B4NPSb2 (R3m)

B4NPSb2 was modelled from Ga4NPSb2 (R3m; itself made from GaP by substitution) by replacing Ga by B.

How was it computed?
VASP relaxed the cell in PBEsol, with PBE PAW potentials (B, N, P, Sb), a 520 eV cutoff, Gaussian smearing of 0.1 eV. A copy was also relaxed with the machine-learned potential PET-OMat-S.

Computing times, on virtual CPUs of a shared server
Method | k-points | One run
PBEsol (VASP) | 13×13×13 | 2.5 min on 2 CPUs
PET-OMat-S | n/a | under 1 s on 1 CPU
One run is the wall time to compute the 8-atom cell from scratch, at fixed geometry with those k-points, plus any analysis of its bands, orbitals and charges, which differs between methods.

A machine-learned potential finds that this structure, once disturbed, distorts and gains at least 256 meV per atom. The density of states is a broadened average over interpolated bands, and can be 20% or more from the value at the Fermi level itself. The formation energy's elemental references include orthorhombic P.

Where are the atoms?
The crystal is trigonal (R3m). Its primitive cell in fractional coordinates:
a, b, c = 3.373, 3.373, 11.088 Å; α, β, γ = 98.75°, 98.75°, 60°
N 0.4361 0.4361 0.3084
P 0.6961 0.6961 0.0884
B 0.0116 0.0116 0.0348
B 0.2474 0.2474 0.7422
B 0.4825 0.4825 0.4475
B 0.7551 0.7551 0.2653
Sb 0.9415 0.9415 0.8246
Sb 0.1796 0.1796 0.5387

What does the calculation predict?
Formation energy (eV/atom): PBEsol gives 0.428, PET-OMat-S gives 0.459
Volume per atom (Å³): PBEsol gives 13.44, PET-OMat-S gives 13.73
Density of states at E_F (states/eV per atom): PBEsol gives 0.13

It has no band gap in PBEsol.

What is known of its stability?
At 0 K, PET-OMat-S finds it unstable, with imaginary vibration at the zone centre (down to 239i cm⁻¹). In PBEsol it is unstable against its elements.